Relaxed structures: FeSb2

Films of FeSb2 with (010) faces were cut to different thicknesses. Each has the bulk's composition, and bare surfaces. The in-plane lattice was held at the bulk's, and all atoms relaxed.

The (010) surface of FeSb2 (Pnnm), 9.6 Å film, relaxed in PBEsol (VASP) (doubtful):
9
Lattice="3.1185 0 0 0 5.7745 0 0 0 21.315" pbc="T T F"
Sb 1.559 4.115 6.448
Fe 0 5.753 7.581
Sb 1.559 1.813 8.355
Sb 0 4.64 9.729
Fe 1.559 2.887 10.657
Sb 0 1.135 11.586
Sb 1.559 3.961 12.96
Fe 0 0.021 13.733
Sb 1.559 1.659 14.867

The (010) surface of FeSb2 (Pnnm), 12.9 Å film, relaxed in PBEsol (VASP) (doubtful):
12
Lattice="3.1185 0 0 0 5.7745 0 0 0 24.5289" pbc="T T F"
Sb 1.559 4.083 6.456
Fe 0 5.732 7.574
Sb 1.559 1.787 8.369
Sb 0 4.635 9.736
Fe 1.559 2.872 10.66
Sb 0 1.102 11.597
Sb 1.559 3.989 12.932
Fe 0 5.759 13.869
Sb 1.559 1.748 14.793
Sb 0 4.674 16.16
Fe 1.559 2.845 16.955
Sb 0 1.195 18.073

The (010) surface of FeSb2 (Pnnm), 16.1 Å film, relaxed in PBEsol (VASP) (doubtful):
15
Lattice="3.1185 0 0 0 5.7745 0 0 0 27.7428" pbc="T T F"
Sb 1.559 4.098 6.46
Fe 0 5.749 7.573
Sb 1.559 1.8 8.371
Sb 0 4.658 9.74
Fe 1.559 2.89 10.655
Sb 0 1.124 11.61
Sb 1.559 3.993 12.936
Fe 0 0 13.871
Sb 1.559 1.781 14.806
Sb 0 4.65 16.133
Fe 1.559 2.885 17.088
Sb 0 1.116 18.003
Sb 1.559 3.974 19.371
Fe 0 0.026 20.17
Sb 1.559 1.676 21.283
